Ga4SeS3 (Cmmm)

Ga4SeS3 was derived from Sc4SeS3 (Cmmm) by replacing Sc by Ga.

We optimised the atoms and lattice with plane-wave r2SCAN in VASP, keeping the symmetry. For comparison we relaxed it with PBEsol (GPAW) and the machine-learned potential PET-OMAD-S.

Computing times, on virtual CPUs of a shared AMD EPYC server
Method | k-points | One run
r2SCAN (VASP) | 6×6×10 | not given
PBEsol (GPAW) | 6×6×10 | 3.8 min on 2 CPUs
PET-OMAD-S | n/a | under 1 s on 1 CPU
One run is the wall time to compute the 8-atom cell from scratch, at fixed geometry with those k-points, plus any analysis of its bands, orbitals and charges, which differs between methods.

The formation energy's elemental references include the S8 molecule. The density of states is a broadened average over interpolated bands, and can be 20% or more from the value at the Fermi level itself.

data_Ga4SeS3
_symmetry_space_group_name_H-M 'Cmmm'
_symmetry_Int_Tables_number 65
_cell_length_a 7.523
_cell_length_b 10.459
_cell_length_c 3.747
_cell_angle_alpha 90
_cell_angle_beta 90
_cell_angle_gamma 90
loop_
_atom_site_label
_atom_site_fract_x
_atom_site_fract_y
_atom_site_fract_z
S1 0 0 0.5
S2 0.25 0.25 0
Ga1 0.2435 0 0
Ga2 0 0.2466 0.5
Se1 0 0.5 0.5

Formation energy (eV/atom): r2SCAN gives −0.413, PBEsol gives −0.466, PET-OMAD-S gives −0.414
Volume per atom (Å³): r2SCAN gives 18.42, PBEsol gives 18.08, PET-OMAD-S gives 18.21
Bulk modulus (GPa): PET-OMAD-S gives 69
Density of states at E_F (states/eV per atom): r2SCAN gives 0.39, PBEsol gives 0.40

It has no band gap in r2SCAN, and the states at the Fermi level are mainly Ga s and S p.

At 0 K, PET-OMAD-S finds no imaginary vibration in a supercell of 64 atoms.